Relaxed structures from a DFT study of Ta on Al's site in AlP (F-43m)

They can include metastable forms and reference structures, such as a clean host or a free molecule. Learned potentials proposed many of the starting structures, and made any amorphous part.

A periodic cell (Al26P27Ta, charge +2), relaxed in r2SCAN:
54
Lattice="-8.2175 0 8.2175 0 8.2175 8.2175 -8.2175 8.2175 0" pbc="T T T"
Al -5.431 5.439 0.047
Al -2.766 2.771 0.055
Al -5.479 2.752 2.741
Al -2.746 5.478 2.748
Al -2.784 0.067 2.783
Al -0.053 2.774 2.768
Al -8.174 5.438 2.787
Al -5.449 8.183 2.768
P -4.108 4.11 4.11
P -6.85 6.858 4.119
P -9.578 9.589 4.128
Al -5.432 0.068 5.432
Al -0.047 5.438 5.431
Al -2.737 2.749 5.478
Al -8.167 2.769 5.454
Al -10.945 5.49 5.491
Al -5.472 5.479 5.47
Al -8.215 8.217 5.497
Al -2.766 8.181 5.452
Al -5.489 10.947 5.49
P -6.852 4.133 6.849
P -9.585 6.853 6.849
P -4.123 6.859 6.848
P -12.304 9.59 6.854
P -6.85 9.59 6.85
P -9.578 12.321 6.855
Al -5.447 2.775 8.16
Al -2.787 5.438 8.166
Al -8.217 5.499 8.218
Al -10.937 8.216 8.22
Al -5.497 8.218 8.217
Al -8.217 10.94 8.219
Ta -8.205 16.352 8.232
P -9.585 4.133 9.585
P -12.313 6.858 9.586
P -6.849 6.854 9.585
P -15.084 9.603 9.562
P -9.585 9.59 9.585
P -4.13 9.592 9.582
P -12.333 12.321 9.6
P -6.856 12.323 9.581
P -9.642 15.045 9.629
Al -5.49 5.49 10.944
Al -8.219 8.217 10.938
Al -10.945 10.947 10.945
P -9.585 6.859 12.314
P -12.325 9.61 12.328
P -6.856 9.591 12.307
P -15.051 12.321 12.319
P -9.603 12.319 12.336
P -12.325 15.057 12.326
P -15.019 15.047 15.015
P -9.555 9.583 15.105
P -12.317 12.319 15.052

A periodic cell (Al26P27Ta, atomic moments summing to 1.2 μB), relaxed in r2SCAN:
54
Lattice="-8.2175 0 8.2175 0 8.2175 8.2175 -8.2175 8.2175 0" pbc="T T T"
Al -2.754 2.759 0.008
Al -5.463 5.456 0.01
Al -5.475 2.733 2.744
Al -2.739 5.482 2.743
Al -2.754 0.008 2.756
Al -0.005 2.759 2.756
Al -8.209 5.455 2.753
P -4.108 4.112 4.11
P -6.845 6.851 4.105
P -9.584 9.592 4.108
Al -5.46 0.008 5.464
Al -8.213 2.76 5.463
Al -10.953 5.482 5.482
Al -5.476 5.482 5.476
Al -8.215 8.216 5.475
Al -10.958 10.951 5.475
Al -5.481 10.955 5.482
Al -8.226 13.673 5.467
P -6.846 4.12 6.844
P -9.585 6.855 6.849
P -4.106 6.852 6.844
P -6.847 9.584 6.848
P -9.588 12.316 6.847
P -12.324 9.592 6.851
Al -5.462 2.759 8.209
Al -8.217 5.48 8.218
Al -2.752 5.456 8.207
Al -10.959 8.215 8.22
Al -5.474 8.216 8.218
Al -8.216 10.949 8.219
Ta -8.216 16.415 8.219
P -9.589 4.12 9.59
P -12.328 6.851 9.591
P -6.849 6.855 9.586
P -15.026 9.64 9.626
P -9.586 9.585 9.588
P -4.109 9.593 9.585
P -12.325 12.33 9.593
P -6.845 12.316 9.59
P -9.635 15.017 9.633
Al -5.481 5.482 10.954
Al -13.679 8.22 10.972
Al -8.217 8.216 10.963
Al -10.953 10.954 10.953
P -9.589 6.852 12.331
P -12.327 9.602 12.326
P -6.85 9.593 12.329
P -15.058 12.331 12.328
P -9.596 12.331 12.324
P -12.326 15.063 12.327
Al -10.973 8.221 13.68
P -9.627 9.639 15.027
P -15.018 15.017 15.019
P -12.327 12.33 15.059

A periodic cell (Al26P27Ta, charge -2, atomic moments summing to 1.2 μB), relaxed in r2SCAN:
54
Lattice="-8.2175 0 8.2175 0 8.2175 8.2175 -8.2175 8.2175 0" pbc="T T T"
Al -5.492 8.209 2.736
P -4.106 4.104 4.111
P -6.847 6.838 4.102
P -9.58 9.586 4.1
Al -10.953 5.478 5.483
Al -5.48 5.478 5.485
Al -8.207 8.212 5.471
Al -2.734 8.203 5.474
Al -10.96 10.924 5.478
Al -8.207 13.684 5.5
P -6.843 4.111 6.843
P -4.094 6.838 6.847
P -6.834 9.59 6.841
P -9.59 12.302 6.842
P -9.582 6.86 6.856
P -12.341 9.584 6.856
Ta -8.242 0.106 8.194
Al -10.976 2.762 8.213
Al -8.215 5.467 8.22
Al -10.967 8.212 8.23
Al -5.462 8.211 8.213
Al -8.213 10.947 8.221
Al -13.684 10.972 8.232
Al -10.924 13.687 8.227
Al -5.511 13.689 8.214
P -9.592 4.112 9.594
P -12.343 6.841 9.588
P -6.846 6.858 9.584
P -9.593 9.589 9.6
P -4.091 9.585 9.585
P -12.318 12.347 9.593
P -6.84 12.304 9.598
P -9.564 15.031 9.578
P -15.005 9.651 9.655
Al -8.221 13.687 10.935
Al -10.927 16.395 10.938
Al -10.955 5.479 10.951
Al -8.22 8.21 10.969
Al -5.471 10.925 10.962
Al -16.424 10.972 10.974
Al -10.961 10.963 10.971
Al -13.693 13.696 10.959
P -9.587 6.836 12.333
P -12.328 9.576 12.322
P -6.85 9.587 12.336
P -15.056 12.345 12.33
P -9.592 12.352 12.323
P -12.324 15.075 12.33
Al -13.683 10.962 13.688
Al -8.218 10.978 13.671
Al -13.723 16.395 13.72
P -9.677 9.684 14.967
P -12.334 12.352 15.063
P -15.085 15.031 15.08

A periodic cell (Al26P27Ta, charge -2, atomic moments summing to 1.6 μB), relaxed in r2SCAN:
54
Lattice="-8.2175 0 8.2175 0 8.2175 8.2175 -8.2175 8.2175 0" pbc="T T T"
Al -8.216 5.482 2.743
Al -10.951 8.212 2.743
Al -8.206 10.945 2.739
P -4.11 4.11 4.11
P -6.84 6.848 4.118
P -9.586 9.593 4.117
Al -10.953 5.481 5.476
Al -5.482 5.472 5.495
Al -8.208 8.217 5.482
Al -10.954 10.959 5.488
P -6.848 4.089 6.846
P -4.102 6.849 6.843
P -9.58 6.851 6.849
P -12.325 9.588 6.846
P -9.589 12.341 6.846
P -6.838 9.601 6.851
Ta -8.23 0.021 8.224
Al -13.696 5.487 8.21
Al -8.218 5.465 8.217
Al -10.961 8.213 8.225
Al -5.467 8.213 8.216
Al -13.685 10.947 8.236
Al -2.743 10.946 8.206
Al -8.217 10.973 8.221
Al -10.956 13.7 8.234
P -9.587 4.096 9.585
P -12.329 6.85 9.592
P -6.854 6.849 9.582
P -9.595 9.602 9.587
P -4.108 9.59 9.591
P -12.333 12.338 9.594
P -6.842 12.339 9.589
P -9.619 15.025 9.642
P -15.004 9.618 9.654
Al -10.952 5.469 10.938
Al -5.477 10.959 10.947
Al -5.48 5.484 10.96
Al -13.689 8.219 10.962
Al -8.228 8.214 10.953
Al -10.968 10.959 10.968
P -9.596 6.842 12.314
P -12.33 9.587 12.331
P -6.848 9.589 12.315
P -15.066 12.33 12.326
P -9.586 12.334 12.326
P -12.326 15.071 12.326
Al -8.212 5.483 13.69
Al -10.96 8.219 13.683
Al -8.233 10.943 13.685
Al -13.679 10.965 13.695
Al -13.699 16.425 13.692
P -9.655 9.625 14.991
P -15.035 15.031 15.022
P -12.315 12.342 15.067

A periodic cell (Al26P27Ta, charge -4), relaxed in r2SCAN:
54
Lattice="-8.2175 0 8.2175 0 8.2175 8.2175 -8.2175 8.2175 0" pbc="T T T"
Al -2.732 2.729 0.084
P -4.101 4.106 4.116
P -6.839 6.848 4.086
P -9.58 9.587 4.119
Al -8.137 2.735 5.477
Al -5.483 5.474 5.49
Al -2.73 8.097 5.483
Al -8.199 8.207 5.471
Al -10.943 10.949 5.494
P -6.814 4.108 6.867
P -9.569 6.84 6.864
P -4.117 6.805 6.869
P -12.318 9.586 6.855
P -6.828 9.586 6.86
P -9.582 12.334 6.851
Al -8.194 5.459 8.24
Al -10.963 8.207 8.236
Al -5.45 8.202 8.233
Al -8.207 10.97 8.229
Al -13.708 10.9 8.277
Al -10.898 13.719 8.262
P -15.138 9.529 9.521
P -9.513 15.124 9.516
P -9.567 4.112 9.622
P -12.347 6.849 9.594
P -6.821 6.835 9.608
P -9.574 9.584 9.608
P -4.096 9.567 9.627
P -12.312 12.319 9.602
P -6.833 12.338 9.602
Al -13.742 8.282 10.908
Al -16.378 10.902 10.945
Al -8.259 13.733 10.919
Al -10.892 16.373 10.947
Al -10.945 5.477 10.952
Al -8.198 8.198 10.981
Al -10.955 10.948 10.999
Al -5.47 10.928 10.968
Al -13.66 13.67 10.992
P -9.564 6.806 12.314
P -12.331 9.546 12.317
P -6.811 9.566 12.34
P -15.045 12.318 12.341
P -9.55 12.34 12.323
P -12.305 15.064 12.352
Al -13.649 10.947 13.698
Al -10.942 13.66 13.713
Al -16.386 13.721 13.752
Al -13.714 16.368 13.765
P -9.889 9.848 14.756
P -12.324 12.334 15.109
P -15.149 15.125 15.148
Ta -8.517 8.497 16.147
Al -13.733 13.735 16.391

A periodic cell (Al26P27Ta, charge -4, atomic moments summing to 1.2 μB), relaxed in r2SCAN:
54
Lattice="-8.2175 0 8.2175 0 8.2175 8.2175 -8.2175 8.2175 0" pbc="T T T"
Al -5.478 8.21 2.747
P -4.109 4.108 4.111
P -6.841 6.84 4.119
P -9.579 9.589 4.114
Al -5.48 5.472 5.501
Al -8.205 8.21 5.483
Al -2.74 8.193 5.471
Al -10.962 10.936 5.484
P -6.846 4.091 6.848
P -4.097 6.839 6.849
P -6.83 9.597 6.85
P -9.59 12.324 6.84
P -9.582 6.85 6.855
P -12.338 9.587 6.852
Ta -8.245 0.11 8.185
Al -8.216 5.459 8.222
Al -10.97 8.213 8.227
Al -5.462 8.206 8.22
Al -13.691 10.948 8.248
Al -8.213 10.962 8.224
Al -2.754 10.953 8.204
Al -10.924 13.708 8.242
Al -5.509 13.708 8.205
P -9.591 4.092 9.586
P -12.34 6.844 9.585
P -6.852 6.848 9.587
P -9.598 9.599 9.593
P -4.097 9.588 9.587
P -12.321 12.348 9.593
P -6.839 12.327 9.6
P -9.562 15.051 9.593
P -14.998 9.617 9.67
Al -10.957 5.469 10.934
Al -8.223 13.71 10.945
Al -10.927 16.404 10.944
Al -8.227 8.21 10.958
Al -16.418 10.946 10.962
Al -5.47 10.935 10.954
Al -10.967 10.964 10.976
Al -13.688 13.696 10.963
P -9.595 6.831 12.315
P -12.326 9.585 12.33
P -6.85 9.586 12.322
P -15.061 12.34 12.326
P -9.585 12.352 12.322
P -12.323 15.08 12.326
Al -8.223 10.949 13.679
Al -13.674 10.967 13.691
Al -16.423 13.699 13.708
Al -10.958 13.695 13.694
Al -13.717 16.406 13.71
P -9.692 9.661 14.946
P -12.328 12.355 15.067
P -15.078 15.044 15.055

A periodic cell (Al26P27Ta, charge -3, atomic moments summing to 1 μB), relaxed in r2SCAN:
54
Lattice="-8.2175 0 8.2175 0 8.2175 8.2175 -8.2175 8.2175 0" pbc="T T T"
Al -8.222 5.496 2.727
Al -2.749 5.472 2.724
Al -5.506 8.21 2.736
Al -8.199 10.948 2.748
P -4.106 4.105 4.117
P -6.842 6.838 4.122
P -9.574 9.587 4.123
Al -8.207 2.759 5.451
Al -10.952 5.469 5.484
Al -5.473 5.477 5.502
Al -8.203 8.207 5.49
Al -2.748 8.18 5.457
Al -10.962 10.929 5.49
Al -8.206 13.687 5.487
P -6.841 4.101 6.849
P -9.584 12.314 6.842
P -9.583 6.849 6.868
P -4.092 6.838 6.852
P -12.344 9.585 6.856
P -6.824 9.591 6.852
Al -8.204 5.459 8.23
Al -10.97 8.22 8.232
Al -5.455 8.205 8.226
Al -8.207 10.954 8.226
Al -2.764 10.977 8.218
Al -10.909 13.71 8.241
Al -5.519 13.699 8.21
Al -13.695 10.956 8.255
P -9.591 4.101 9.593
P -12.347 6.846 9.581
P -6.839 6.852 9.598
P -15.037 9.607 9.637
P -9.589 9.594 9.6
P -4.081 9.583 9.593
P -12.308 12.344 9.592
P -6.839 12.316 9.607
P -9.536 15.062 9.577
Al -8.216 8.217 10.97
Al -5.463 10.924 10.961
Al -10.961 10.963 10.979
Al -13.678 13.686 10.966
Al -10.913 16.392 10.952
P -9.592 6.828 12.313
P -12.34 9.579 12.308
P -6.843 9.589 12.334
P -15.057 12.331 12.32
P -9.584 12.359 12.315
P -12.317 15.076 12.334
Al -13.677 10.964 13.685
Al -13.718 16.4 13.718
P -9.724 9.706 14.911
P -12.338 12.353 15.068
P -15.092 15.035 15.062
Ta -8.288 8.348 16.34

A periodic cell (Al26P27Ta, charge -3, atomic moments summing to 1.3 μB), relaxed in r2SCAN:
54
Lattice="-8.2175 0 8.2175 0 8.2175 8.2175 -8.2175 8.2175 0" pbc="T T T"
Al -8.209 10.956 2.746
P -4.109 4.104 4.11
P -6.841 6.842 4.101
P -9.583 9.588 4.106
Al -10.954 5.489 5.478
Al -5.483 5.473 5.492
Al -8.205 8.21 5.473
Al -2.737 8.216 5.477
Al -10.958 10.937 5.481
Al -8.202 13.688 5.498
P -6.847 4.103 6.846
P -4.095 6.841 6.845
P -9.58 6.859 6.85
P -12.334 9.583 6.848
P -6.832 9.595 6.844
P -9.591 12.314 6.843
Ta -8.236 0.098 8.214
Al -8.219 5.472 8.218
Al -10.966 8.208 8.227
Al -5.464 8.207 8.214
Al -13.683 10.955 8.23
Al -8.215 10.957 8.221
Al -2.752 10.954 8.213
Al -10.934 13.687 8.236
Al -5.5 13.693 8.205
P -9.589 4.106 9.586
P -12.34 6.843 9.59
P -6.855 6.855 9.583
P -9.598 9.596 9.596
P -4.102 9.586 9.589
P -12.329 12.346 9.597
P -6.838 12.315 9.593
P -9.577 15.031 9.592
P -14.995 9.647 9.662
Al -10.951 5.471 10.942
Al -8.224 13.688 10.939
Al -10.929 16.402 10.937
Al -5.477 5.49 10.959
Al -13.695 8.223 10.954
Al -8.228 8.206 10.963
Al -5.474 10.937 10.956
Al -10.965 10.96 10.971
P -9.592 6.835 12.332
P -12.328 9.58 12.331
P -6.849 9.584 12.326
P -15.058 12.345 12.325
P -9.591 12.349 12.327
P -12.324 15.078 12.325
Al -13.679 10.965 13.694
Al -8.224 10.954 13.679
Al -13.721 16.398 13.715
P -9.672 9.664 14.975
P -12.32 12.353 15.064
P -15.074 15.038 15.069

A periodic cell (Al26P27Ta, charge -1, atomic moments summing to 1.4 μB), relaxed in r2SCAN:
54
Lattice="-8.2175 0 8.2175 0 8.2175 8.2175 -8.2175 8.2175 0" pbc="T T T"
Al -5.484 5.485 0.004
Al -8.213 5.482 2.747
Al -5.48 8.206 2.747
P -4.108 4.112 4.109
P -6.842 6.846 4.119
P -9.585 9.591 4.113
Al -10.953 5.475 5.486
Al -5.483 5.474 5.49
Al -8.209 8.217 5.481
Al -2.742 8.204 5.466
Al -10.956 10.951 5.483
P -6.848 4.098 6.846
P -4.106 6.846 6.843
P -6.843 9.598 6.849
P -9.587 12.333 6.843
P -9.584 6.856 6.855
P -12.331 9.589 6.851
Ta -8.229 0.021 8.208
Al -8.216 5.468 8.218
Al -10.961 8.217 8.227
Al -5.471 8.217 8.211
Al -13.687 10.964 8.233
Al -8.215 10.966 8.22
Al -10.952 13.699 8.221
P -9.587 4.098 9.589
P -12.328 6.849 9.592
P -6.848 6.855 9.582
P -15.01 9.62 9.649
P -9.588 9.597 9.589
P -4.101 9.59 9.585
P -12.322 12.333 9.59
P -6.845 12.332 9.595
P -9.611 15.023 9.628
Al -10.951 5.475 10.946
Al -5.478 5.476 10.953
Al -8.222 8.217 10.958
Al -16.421 10.962 10.971
Al -10.961 10.957 10.969
Al -5.477 10.95 10.954
Al -10.956 16.425 10.964
P -9.591 6.844 12.318
P -12.326 9.581 12.325
P -6.849 9.592 12.324
P -15.058 12.333 12.325
P -9.591 12.337 12.327
P -12.325 15.066 12.328
Al -8.213 5.479 13.688
Al -13.685 10.956 13.689
Al -8.227 10.966 13.679
Al -13.696 16.425 13.692
P -9.657 9.636 14.99
P -15.037 15.024 15.031
P -12.332 12.338 15.065
Al -10.97 10.97 16.423

A periodic cell (Al26P27Ta, charge +1, atomic moments summing to 0.6 μB), relaxed in r2SCAN:
54
Lattice="-8.2175 0 8.2175 0 8.2175 8.2175 -8.2175 8.2175 0" pbc="T T T"
Al -2.759 2.767 0.042
Al -5.426 5.434 0.036
Al -5.478 2.742 2.748
Al -2.765 0.033 2.768
Al -0.028 2.763 2.762
Al -8.197 5.45 2.766
Al -2.738 5.489 2.753
Al -5.459 8.2 2.757
P -4.108 4.117 4.109
P -6.857 6.861 4.105
P -9.583 9.589 4.115
Al -5.451 0.033 5.452
Al -2.739 2.743 5.472
Al -8.19 2.761 5.459
Al -10.947 5.478 5.487
Al -5.479 5.489 5.465
Al -0.021 5.452 5.453
Al -8.218 8.22 5.489
Al -2.758 8.2 5.461
Al -5.48 10.951 5.487
P -6.848 4.132 6.836
P -9.585 6.851 6.848
P -4.121 6.858 6.843
P -12.315 9.591 6.844
P -9.586 12.322 6.846
P -6.847 9.591 6.85
Al -5.456 2.771 8.175
Al -2.789 5.437 8.182
Al -8.217 5.486 8.219
Al -10.947 8.219 8.215
Al -5.486 8.22 8.221
Al -8.217 10.95 8.218
Ta -8.211 16.385 8.221
P -9.588 4.131 9.598
P -12.314 6.858 9.591
P -6.849 6.852 9.586
P -15.049 9.643 9.584
P -9.587 9.591 9.585
P -4.12 9.592 9.592
P -12.338 12.319 9.593
P -6.848 12.32 9.589
P -9.657 15.014 9.613
Al -5.487 5.481 10.95
Al -8.216 8.22 10.947
Al -10.953 10.952 10.947
P -9.579 6.862 12.329
P -12.325 9.603 12.325
P -6.852 9.588 12.322
P -15.056 12.322 12.327
P -9.596 12.32 12.327
P -12.326 15.055 12.328
P -14.994 15.01 15.041
P -9.601 9.634 15.074
P -12.314 12.316 15.06

A periodic cell (Al63P64Ta, charge +2), relaxed in r2SCAN:
128
Lattice="-10.9567 0 10.9567 0 10.9567 10.9567 -10.9567 10.9567 0" pbc="T T T"
Al -2.783 2.784 0.049
Al -5.48 5.478 0.016
Al -8.171 8.173 0.049
Al -2.749 5.492 2.748
Al -5.467 8.208 2.748
Al -2.787 0.051 2.787
Al -5.49 2.751 2.75
Al -0.049 2.785 2.783
Al -8.208 5.469 2.75
Al -10.909 8.173 2.786
Al -8.174 10.91 2.783
P -4.11 4.114 4.108
P -6.848 6.852 4.109
P -9.589 9.592 4.125
P -12.324 12.327 4.125
Al -5.479 0.015 5.478
Al -8.207 2.75 5.467
Al -2.751 2.751 5.488
Al -10.942 5.478 5.478
Al -5.479 5.481 5.478
Al -0.016 5.479 5.479
Al -13.694 8.22 5.492
Al -8.209 8.208 5.49
Al -2.749 8.208 5.465
Al -5.479 10.94 5.478
Al -10.956 10.958 5.507
Al -8.22 13.693 5.488
P -6.849 4.114 6.846
P -4.111 6.852 6.846
P -15.064 12.328 6.849
P -12.328 15.064 6.85
P -9.59 6.852 6.851
P -12.329 9.588 6.853
P -6.853 9.589 6.852
P -9.586 12.332 6.854
Al -8.171 0.051 8.169
Al -10.909 2.784 8.174
Al -5.469 2.751 8.205
Al -13.692 5.488 8.222
Al -8.209 5.491 8.208
Al -2.751 5.47 8.205
Al -16.422 8.22 8.22
Al -10.954 8.224 8.222
Al -5.491 8.208 8.208
Al -0.049 8.172 8.169
Al -2.783 10.909 8.174
Al -13.692 10.962 8.221
Al -8.224 10.955 8.222
Al -10.962 13.694 8.221
Al -5.489 13.693 8.22
Al -8.219 16.423 8.219
P -9.591 4.127 9.589
P -12.329 6.856 9.584
P -6.853 6.853 9.589
P -15.061 9.588 9.584
P -9.59 9.591 9.588
P -4.126 9.592 9.587
P -17.788 12.326 9.589
P -12.327 12.328 9.587
P -6.856 12.332 9.584
P -15.063 15.064 9.584
P -9.585 15.062 9.584
P -12.325 17.789 9.588
Al -8.173 2.785 10.907
Al -5.478 5.479 10.94
Al -2.787 8.172 10.906
Al -10.957 5.508 10.956
Al -13.691 8.224 10.959
Al -8.224 8.224 10.953
Al -16.406 10.958 10.957
Al -10.958 10.959 10.956
Al -5.509 10.958 10.955
Al -13.692 13.694 10.952
Al -8.223 13.693 10.96
Al -10.957 16.407 10.956
Ta -10.954 21.895 10.959
P -12.324 4.127 12.324
P -15.062 6.853 12.324
P -9.586 6.856 12.328
P -17.789 9.592 12.325
P -12.326 9.591 12.324
P -6.855 9.588 12.327
P -20.539 12.342 12.329
P -15.06 12.332 12.328
P -9.589 12.329 12.325
P -4.127 12.326 12.323
P -17.801 15.069 12.332
P -12.33 15.062 12.328
P -6.852 15.064 12.327
P -15.069 17.803 12.334
P -9.59 17.789 12.324
P -12.353 20.53 12.347
Al -8.222 5.489 13.691
Al -10.961 8.225 13.69
Al -5.493 8.22 13.692
Al -13.692 10.955 13.69
Al -8.223 10.962 13.691
Al -16.425 13.693 13.693
Al -10.954 13.694 13.691
Al -13.695 16.422 13.695
P -12.325 6.852 15.061
P -15.062 9.589 15.061
P -9.586 9.588 15.059
P -17.804 12.333 15.066
P -12.33 12.332 15.058
P -6.851 12.327 15.062
P -20.537 15.069 15.068
P -15.068 15.065 15.068
P -9.587 15.064 15.062
P -17.806 17.803 15.064
P -12.335 17.803 15.067
P -15.071 20.536 15.069
Al -8.221 8.22 16.421
Al -10.959 10.958 16.405
Al -13.694 13.693 16.425
Al -16.436 16.436 16.435
P -12.326 9.592 17.788
P -15.068 12.333 17.803
P -9.591 12.327 17.787
P -17.803 15.066 17.803
P -12.334 15.068 17.802
P -20.536 17.803 17.801
P -15.066 17.802 17.805
P -17.801 20.536 17.8
P -12.328 12.335 20.544
P -15.069 15.068 20.537
P -17.803 17.803 20.536
P -20.521 20.529 20.519

A periodic cell (Al63P64Ta, atomic moments summing to 1.2 μB), relaxed in r2SCAN:
128
Lattice="-10.9567 0 10.9567 0 10.9567 10.9567 -10.9567 10.9567 0" pbc="T T T"
Al -2.76 2.758 0.004
Al -5.48 5.478 0.002
Al -8.201 8.196 0.004
Al -5.479 2.737 2.741
Al -2.74 5.48 2.74
Al -5.478 8.216 2.74
Al -2.757 0.001 2.757
Al -0.003 2.757 2.759
Al -8.198 10.953 2.758
P -4.109 4.109 4.108
P -6.848 6.847 4.109
P -9.587 9.586 4.11
P -12.327 12.327 4.111
Al -5.479 -0.001 5.478
Al -8.217 2.737 5.478
Al -2.74 2.737 5.479
Al -10.956 5.478 5.477
Al -5.479 5.476 5.478
Al -0.002 5.478 5.479
Al -13.696 8.215 5.481
Al -8.217 8.216 5.479
Al -2.74 8.216 5.478
Al -10.956 10.956 5.478
Al -5.479 10.956 5.478
Al -8.218 13.695 5.48
P -6.849 4.109 6.848
P -9.587 6.848 6.847
P -4.109 6.847 6.847
P -12.326 9.588 6.847
P -6.848 9.587 6.846
P -15.067 12.326 6.846
P -9.587 12.326 6.847
P -12.327 15.064 6.846
Al -8.199 0.001 8.2
Al -5.478 2.737 8.216
Al -10.953 2.758 8.197
Al -13.696 5.481 8.218
Al -8.217 5.48 8.217
Al -2.741 5.473 8.216
Al -16.432 8.215 8.218
Al -10.957 8.217 8.216
Al -5.479 8.216 8.216
Al -13.697 10.955 8.216
Al -8.217 10.955 8.216
Al -2.759 10.953 8.198
Al -10.957 13.693 8.217
Al -5.48 13.695 8.218
Al -8.217 16.43 8.218
Al -10.96 19.152 8.201
P -9.587 4.112 9.586
P -6.848 6.849 9.586
P -12.326 6.85 9.588
P -15.066 9.588 9.587
P -9.587 9.587 9.586
P -4.111 9.586 9.586
P -17.802 12.327 9.586
P -12.327 12.325 9.586
P -6.848 12.325 9.587
P -15.067 15.064 9.586
P -9.588 15.063 9.587
P -12.328 17.798 9.586
Ta -10.957 0.002 10.956
Al -8.198 2.757 10.953
Al -10.957 5.479 10.957
Al -5.478 5.478 10.954
Al -13.697 8.218 10.957
Al -8.217 8.217 10.956
Al -2.756 8.196 10.953
Al -16.436 10.956 10.957
Al -10.957 10.955 10.957
Al -5.479 10.956 10.956
Al -13.697 13.693 10.956
Al -8.217 13.693 10.957
Al -10.957 16.43 10.957
P -12.327 4.112 12.327
P -15.066 6.849 12.327
P -9.588 6.85 12.325
P -17.803 9.586 12.327
P -12.327 9.587 12.327
P -6.848 9.588 12.326
P -15.066 12.325 12.326
P -9.587 12.325 12.327
P -4.111 12.326 12.327
P -17.796 15.076 12.329
P -12.327 15.063 12.326
P -6.847 15.063 12.327
P -15.074 17.796 12.329
P -9.586 17.798 12.328
P -20.503 12.368 12.366
P -12.364 20.504 12.363
Al -8.218 5.482 13.695
Al -10.957 8.217 13.697
Al -5.482 8.215 13.695
Al -13.697 10.955 13.697
Al -8.217 10.955 13.697
Al -16.434 13.695 13.695
Al -10.956 13.694 13.697
Al -13.696 16.43 13.696
Al -8.216 16.429 13.698
Al -10.954 19.152 13.712
P -12.327 6.849 15.066
P -15.067 9.587 15.067
P -9.588 9.588 15.066
P -17.797 12.33 15.073
P -12.327 12.326 15.066
P -6.847 12.326 15.066
P -20.541 15.076 15.074
P -15.066 15.064 15.066
P -9.587 15.063 15.067
P -17.805 17.803 15.066
P -12.331 17.796 15.073
P -15.075 20.538 15.074
Al -8.218 8.215 16.432
Al -10.957 10.956 16.435
Al -13.696 13.695 16.434
Al -16.435 16.433 16.435
P -12.327 9.586 17.803
P -15.074 12.33 17.797
P -9.587 12.326 17.803
P -17.804 15.065 17.804
P -12.33 15.076 17.796
P -20.54 17.796 17.797
P -15.066 17.803 17.804
P -17.796 20.538 17.795
P -12.368 12.369 20.502
P -15.075 15.076 20.541
P -17.797 17.796 20.54
P -20.507 20.504 20.507

A periodic cell (Al63P64Ta, charge +1, atomic moments summing to 0.6 μB), relaxed in r2SCAN:
128
Lattice="-10.9567 0 10.9567 0 10.9567 10.9567 -10.9567 10.9567 0" pbc="T T T"
Al -2.779 2.779 0.031
Al -5.476 5.477 0.017
Al -8.169 8.171 0.031
Al -8.213 5.472 2.749
Al -5.468 8.212 2.749
Al -2.769 0.023 2.764
Al -5.488 2.744 2.751
Al -0.024 2.765 2.762
Al -2.74 5.486 2.75
Al -10.934 8.191 2.76
Al -8.19 10.935 2.762
P -4.109 4.111 4.11
P -6.848 6.85 4.11
P -9.592 9.593 4.109
P -12.323 12.322 4.111
Al -5.478 0.005 5.479
Al -8.215 2.742 5.478
Al -2.741 2.743 5.478
Al -10.948 5.478 5.476
Al -5.478 5.48 5.478
Al -0.008 5.478 5.481
Al -13.695 8.217 5.481
Al -8.218 8.214 5.478
Al -2.739 8.215 5.479
Al -5.478 10.946 5.478
Al -10.957 10.957 5.491
Al -8.218 13.693 5.48
P -6.848 4.111 6.846
P -9.591 6.854 6.846
P -4.109 6.85 6.846
P -12.328 9.588 6.847
P -6.855 9.588 6.845
P -15.061 12.327 6.844
P -9.586 12.328 6.848
P -12.327 15.062 6.847
Al -8.188 0.023 8.193
Al -5.469 2.744 8.206
Al -10.933 2.764 8.195
Al -13.696 5.483 8.222
Al -8.216 5.486 8.206
Al -2.743 5.472 8.207
Al -16.423 8.213 8.22
Al -10.956 8.222 8.219
Al -5.489 8.213 8.207
Al -0.023 8.191 8.196
Al -2.766 10.935 8.195
Al -13.694 10.959 8.217
Al -8.221 10.956 8.219
Al -10.958 13.693 8.219
Al -5.484 13.695 8.223
Al -8.214 16.424 8.222
P -9.589 4.122 9.585
P -12.327 6.853 9.586
P -6.855 6.852 9.582
P -15.062 9.588 9.586
P -9.589 9.59 9.587
P -4.124 9.588 9.582
P -17.79 12.328 9.584
P -12.326 12.326 9.586
P -6.852 12.328 9.587
P -15.063 15.064 9.582
P -9.586 15.061 9.587
P -12.326 17.792 9.586
Al -8.177 2.78 10.925
Al -5.481 5.478 10.939
Al -2.787 8.172 10.925
Al -10.957 5.494 10.957
Al -13.693 8.221 10.959
Al -8.22 8.221 10.954
Al -16.42 10.957 10.956
Al -10.957 10.957 10.956
Al -5.493 10.957 10.957
Al -13.694 13.693 10.952
Al -8.219 13.693 10.961
Al -10.957 16.417 10.957
Ta -10.954 21.901 10.957
P -12.325 4.122 12.328
P -15.059 6.851 12.33
P -9.586 6.853 12.327
P -17.79 9.588 12.331
P -12.325 9.589 12.326
P -6.851 9.588 12.327
P -15.062 12.328 12.326
P -9.588 12.326 12.327
P -4.124 12.328 12.33
P -20.508 12.365 12.327
P -17.793 15.078 12.327
P -12.328 15.061 12.326
P -6.851 15.063 12.331
P -15.082 17.79 12.329
P -9.588 17.792 12.327
P -12.379 20.504 12.329
Al -8.217 5.484 13.691
Al -10.957 8.222 13.694
Al -5.49 8.214 13.693
Al -13.693 10.956 13.694
Al -8.22 10.959 13.696
Al -16.429 13.696 13.69
Al -10.955 13.693 13.694
Al -13.699 16.424 13.691
P -12.323 6.854 15.068
P -15.059 9.588 15.067
P -9.586 9.588 15.065
P -17.799 12.33 15.065
P -12.328 12.328 15.064
P -6.852 12.326 15.07
P -20.539 15.071 15.067
P -15.066 15.062 15.067
P -9.587 15.061 15.066
P -17.807 17.803 15.068
P -12.333 17.8 15.063
P -15.073 20.537 15.067
Al -8.219 8.218 16.432
Al -10.957 10.957 16.422
Al -13.695 13.693 16.433
Al -16.435 16.432 16.435
P -12.322 9.594 17.804
P -15.071 12.33 17.804
P -9.591 12.322 17.802
P -17.804 15.062 17.802
P -12.331 15.07 17.803
P -20.537 17.8 17.807
P -15.063 17.802 17.801
P -17.798 20.536 17.804
P -12.361 12.363 20.546
P -15.077 15.078 20.543
P -17.788 17.79 20.54
P -20.492 20.502 20.54
